Relaxed structures: Cs4In2S5

In Cs4In2S5, one Cs atom in 16 (4-fold site) was replaced by K or Tl. All runs used one cell of 44 atoms, in which the atoms and the lattice relaxed.

Cs4In2S5 (P-1), relaxed in HSE06:
{"group": "P-1", "cell": {"a": 7.962, "b": 9.872, "c": 11.232, "alpha": 72.62, "beta": 70.71, "gamma": 84.06}, "sites": [["Cs", "2i", 0.0019, 0.2895, 0.4174], ["Cs", "2i", 0.0488, 0.6889, 0.0409], ["Cs", "2i", 0.2659, 0.976, 0.1572], ["Cs", "2i", 0.3877, 0.3187, 0.5979], ["In", "2i", 0.381, 0.9124, 0.6644], ["In", "2i", 0.4674, 0.4914, 0.159], ["S", "2i", 0.2245, 0.0165, 0.8382], ["S", "2i", 0.2503, 0.6031, 0.3083], ["S", "2i", 0.3009, 0.014, 0.4543], ["S", "2i", 0.3245, 0.6511, 0.726], ["S", "2i", 0.3363, 0.3561, 0.055]]}

Cs4In2S5 (P-1), relaxed in PBEsol:
{"group": "P-1", "cell": {"a": 7.78, "b": 9.683, "c": 11.089, "alpha": 72.93, "beta": 70.13, "gamma": 84.38}, "sites": [["Cs", "2i", 0.0063, 0.2895, 0.4135], ["Cs", "2i", 0.0452, 0.6854, 0.0451], ["Cs", "2i", 0.2648, 0.9745, 0.1589], ["Cs", "2i", 0.3848, 0.3184, 0.5955], ["In", "2i", 0.3787, 0.9107, 0.6673], ["In", "2i", 0.4682, 0.4955, 0.1591], ["S", "2i", 0.2196, 0.0171, 0.8444], ["S", "2i", 0.2463, 0.6065, 0.3139], ["S", "2i", 0.2956, 0.0113, 0.4562], ["S", "2i", 0.3158, 0.645, 0.729], ["S", "2i", 0.3326, 0.3505, 0.0605]]}

K substituting for Cs (4-fold site) in Cs4In2S5 (P-1), 1 in 16, relaxed in HSE06:
44
Lattice="4.2281 -2.9144 -10.1335 7.0667 -9.7496 -0.0536 -9.056 -9.6773 0.0578" pbc="T T T"
Cs 4.49 -5.866 -9.757
Cs 3.482 -15.321 -9.68
S 6.551 -9.124 -9.595
S -1.572 -8.942 -9.522
K 6.636 -12.531 -8.638
S 9.957 -12.366 -8.637
In -0.971 -17.107 -8.502
S 1.502 -12.315 -8.534
In 0.061 -7.316 -8.543
Cs -2.151 -12.336 -8.353
S 1.008 -18.131 -7.361
S 1.96 -8.413 -7.339
S 6.116 -15.425 -7.15
S -2.049 -15.599 -6.957
In 0.516 -20.51 -6.772
In 1.368 -10.768 -6.712
Cs 2.446 -4.891 -6.062
Cs 1.323 -14.545 -6.01
Cs 5.086 -8.711 -6.046
Cs -2.928 -8.467 -5.962
S 7.409 -11.214 -5.611
S -0.683 -10.958 -5.268
S 2.867 -11.306 -4.744
S -5.199 -11.224 -4.641
Cs 5.197 -13.793 -4.276
Cs -0.219 -17.487 -4.125
Cs -2.858 -13.69 -4.126
Cs 0.907 -7.764 -4.023
In 1.698 -1.889 -3.456
In 0.824 -11.505 -3.296
S -3.893 -6.756 -3.162
S 4.291 -6.786 -3.217
S 1.234 -4.264 -2.794
S 0.221 -13.863 -2.711
Cs 4.423 -10.009 -1.797
In 2.19 -14.97 -1.641
S -7.783 -10.025 -1.606
Cs -4.139 -9.87 -1.565
In 3.205 -5.314 -1.647
S 0.733 -9.972 -1.448
S 3.878 -13.413 -0.653
S -4.297 -13.331 -0.549
Cs -2.223 -16.478 -0.424
Cs -1.239 -6.982 -0.35

K substituting for Cs (4-fold site) in Cs4In2S5 (P-1), 1 in 16, relaxed in PBEsol:
44
Lattice="4.0643 -2.8591 -9.9544 6.9225 -9.5876 0.0079 -8.8116 -9.4735 0.0063" pbc="T T T"
Cs 3.341 -15.081 -9.461
Cs 4.319 -5.768 -9.531
S 6.333 -9.008 -9.349
S -1.59 -8.802 -9.341
S 9.722 -12.179 -8.477
In -0.953 -16.747 -8.363
K 6.41 -12.289 -8.445
S 1.485 -12.106 -8.433
In 0.024 -7.132 -8.411
Cs -2.135 -12.1 -8.23
S 1.05 -17.737 -7.257
S 1.94 -8.203 -7.229
S 5.935 -15.099 -6.941
S -2.015 -15.254 -6.801
In 0.532 -20.112 -6.671
In 1.332 -10.559 -6.617
Cs 1.316 -14.26 -5.877
Cs 4.961 -8.561 -5.935
Cs -2.849 -8.31 -5.921
Cs 2.364 -4.784 -5.932
S 7.195 -11.029 -5.445
S -0.717 -10.783 -5.181
S 2.828 -11.073 -4.643
S -5.026 -10.963 -4.607
Cs -0.205 -17.168 -4.065
Cs 5.061 -13.53 -4.122
Cs -2.807 -13.425 -4.049
Cs 0.84 -7.631 -3.974
In 1.64 -1.853 -3.359
In 0.788 -11.3 -3.202
S -3.784 -6.656 -3.187
S 4.183 -6.719 -3.187
S 1.135 -4.224 -2.709
S 0.169 -13.658 -2.629
Cs 4.349 -9.83 -1.741
In 2.16 -14.731 -1.587
S -7.583 -9.785 -1.56
Cs -3.966 -9.673 -1.576
In 3.116 -5.265 -1.594
S 0.679 -9.761 -1.365
S 3.835 -13.134 -0.649
S -4.148 -13.042 -0.603
Cs -2.109 -16.155 -0.457
Cs -1.181 -6.804 -0.382

K substituting for Cs (4-fold site) in Cs4In2S5 (P-1), 1 in 16, relaxed in r2SCAN:
44
Lattice="4.1158 -2.8843 -10.0788 6.9974 -9.7114 0.0141 -8.9593 -9.6337 0.0137" pbc="T T T"
Cs 3.334 -15.285 -9.565
Cs 4.354 -5.83 -9.65
S 6.424 -9.108 -9.488
S -1.615 -8.91 -9.473
K 6.478 -12.458 -8.553
S 9.823 -12.312 -8.551
In -1.016 -17.006 -8.463
S 1.481 -12.255 -8.495
In 0 -7.244 -8.512
Cs -2.215 -12.271 -8.329
S 0.974 -18.02 -7.333
S 1.899 -8.341 -7.305
S 5.993 -15.318 -7.041
S -2.081 -15.499 -6.908
In 0.479 -20.408 -6.733
In 1.315 -10.71 -6.674
Cs 1.339 -14.489 -5.952
Cs 4.999 -8.687 -6.007
Cs -2.926 -8.446 -5.99
Cs 2.433 -4.875 -6.013
S 7.289 -11.178 -5.506
S -0.736 -10.935 -5.226
S 2.819 -11.221 -4.695
S -5.143 -11.131 -4.671
Cs 5.113 -13.699 -4.163
Cs -0.288 -17.387 -4.094
Cs -2.865 -13.611 -4.093
Cs 0.786 -7.706 -4.006
In 1.67 -1.87 -3.418
In 0.779 -11.455 -3.243
S 4.228 -6.785 -3.199
S -3.851 -6.738 -3.191
S 0.185 -13.828 -2.659
S 1.191 -4.252 -2.749
Cs 4.397 -9.965 -1.753
In 2.163 -14.923 -1.592
S -7.712 -9.963 -1.609
Cs -4.016 -9.828 -1.585
In 3.159 -5.318 -1.611
S 0.66 -9.922 -1.396
S -4.257 -13.257 -0.581
S 3.836 -13.327 -0.624
Cs -2.164 -16.404 -0.457
Cs -1.204 -6.911 -0.38

Tl substituting for Cs (4-fold site) in Cs4In2S5 (P-1), 1 in 16, relaxed in HSE06 (doubtful: the result may have an error that comes from the set-up or the analysis):
44
Lattice="4.2354 -2.8833 -10.1633 6.9341 -9.6903 -0.0995 -9.1794 -9.8242 0.0882" pbc="T T T"
Cs 3.121 -15.843 -9.838
Cs 4.541 -5.719 -9.841
S 6.51 -9.066 -9.709
S -1.518 -9.118 -9.624
Tl 5.017 -12.631 -8.652
In -1.099 -17.249 -8.564
In -0.093 -7.356 -8.575
S 3.365 -2.648 -8.481
Cs -2.228 -12.508 -8.442
S 2.083 -12.279 -8.374
S 0.938 -18.239 -7.512
S 5.623 -15.433 -7.329
S 1.802 -8.349 -7.264
S -2.117 -15.749 -6.978
In 0.465 -20.603 -6.797
In 1.448 -10.744 -6.607
Cs 2.027 -4.798 -6.245
Cs 1.212 -14.635 -6.093
Cs 5.058 -8.66 -6.005
Cs -2.941 -8.641 -5.899
S 7.467 -11.122 -5.701
S -0.73 -11.229 -5.488
S -5.174 -11.199 -4.539
S 2.707 -11.026 -4.436
Cs -3.095 -13.889 -4.25
Cs 5.034 -13.563 -4.346
Cs -0.223 -17.603 -4.206
Cs 0.872 -7.78 -3.91
In 1.822 -1.798 -3.457
In 0.532 -11.585 -3.322
S -3.743 -6.75 -3.177
S 4.202 -6.81 -3.199
S 1.221 -4.169 -2.863
S 0.078 -13.986 -2.826
In 2.079 -14.987 -1.718
In 3.156 -5.24 -1.704
S -7.709 -10.087 -1.564
S -0.048 -10.113 -1.488
Cs -3.93 -9.902 -1.504
Cs 3.677 -9.701 -1.109
Cs -2.386 -16.78 -0.554
S -4.495 -13.394 -0.571
S 3.629 -13.336 -0.644
Cs -1.31 -6.743 -0.335

Tl substituting for Cs (4-fold site) in Cs4In2S5 (P-1), 1 in 16, relaxed in PBEsol:
44
Lattice="4.0933 -2.8291 -9.9678 6.8228 -9.5139 -0.0454 -8.9384 -9.5786 0.0411" pbc="T T T"
Cs 3.033 -15.5 -9.589
Cs 4.411 -5.64 -9.612
S 6.344 -8.985 -9.453
S -1.508 -8.952 -9.423
In -1.052 -16.86 -8.41
Tl 4.922 -12.306 -8.44
In -0.107 -7.134 -8.442
S 3.29 -2.617 -8.384
Cs -2.132 -12.255 -8.289
S 1.997 -12.038 -8.274
S 1.018 -17.795 -7.395
S 5.5 -15.029 -7.15
S 1.784 -8.115 -7.131
S -2.061 -15.386 -6.801
In 0.522 -20.156 -6.694
In 1.4 -10.51 -6.493
Cs 2.002 -4.699 -6.098
Cs 1.258 -14.327 -5.935
Cs 4.939 -8.531 -5.926
Cs -2.841 -8.441 -5.88
S 7.29 -10.931 -5.55
S -0.757 -11.006 -5.346
S -5 -10.915 -4.497
S 2.687 -10.778 -4.338
Cs 4.951 -13.267 -4.219
Cs -0.203 -17.239 -4.146
Cs -3.007 -13.572 -4.147
Cs 0.81 -7.623 -3.837
In 1.765 -1.781 -3.363
In 0.536 -11.354 -3.202
S 4.126 -6.739 -3.172
S -3.625 -6.625 -3.208
S 1.126 -4.145 -2.779
S 0.052 -13.753 -2.731
In 2.088 -14.713 -1.674
In 3.084 -5.194 -1.656
S -7.51 -9.825 -1.518
Cs -3.82 -9.651 -1.504
S -0.028 -9.873 -1.368
Cs 3.618 -9.485 -1.047
S 3.632 -13.021 -0.664
Cs -2.237 -16.378 -0.582
S -4.364 -13.044 -0.623
Cs -1.247 -6.575 -0.351

Tl substituting for Cs (4-fold site) in Cs4In2S5 (P-1), 1 in 16, relaxed in r2SCAN:
44
Lattice="4.1611 -2.8721 -10.097 6.9045 -9.6553 -0.0597 -9.0704 -9.7388 0.0525" pbc="T T T"
Cs 3.079 -15.717 -9.698
Cs 4.433 -5.732 -9.714
S 6.458 -9.1 -9.609
S -1.515 -9.072 -9.548
Tl 5.025 -12.511 -8.554
In -1.082 -17.134 -8.523
In -0.091 -7.27 -8.54
Cs -2.154 -12.449 -8.426
S 3.344 -2.625 -8.448
S 2.053 -12.217 -8.346
S 0.964 -18.098 -7.468
S 5.623 -15.312 -7.229
S 1.802 -8.283 -7.242
S -2.1 -15.642 -6.928
In 0.49 -20.476 -6.763
In 1.43 -10.681 -6.575
Cs 2.127 -4.806 -6.143
Cs 1.286 -14.573 -6.017
Cs 5.009 -8.669 -5.999
Cs -2.904 -8.602 -5.942
S 7.381 -11.12 -5.641
S -0.737 -11.173 -5.426
S -5.126 -11.095 -4.532
S 2.71 -10.951 -4.408
Cs 5.008 -13.477 -4.289
Cs -0.267 -17.485 -4.18
Cs -3.039 -13.757 -4.219
Cs 0.755 -7.713 -3.92
In 1.76 -1.806 -3.417
In 0.552 -11.523 -3.265
S 4.151 -6.785 -3.232
S -3.704 -6.722 -3.206
S 0.079 -13.93 -2.766
S 1.159 -4.184 -2.801
In 2.101 -14.928 -1.691
In 3.122 -5.25 -1.688
S -7.7 -10.011 -1.566
Cs -3.861 -9.824 -1.512
S -0.017 -10.039 -1.434
Cs 3.715 -9.634 -1.105
S 3.645 -13.238 -0.659
Cs -2.29 -16.613 -0.582
S -4.438 -13.28 -0.611
Cs -1.247 -6.692 -0.374
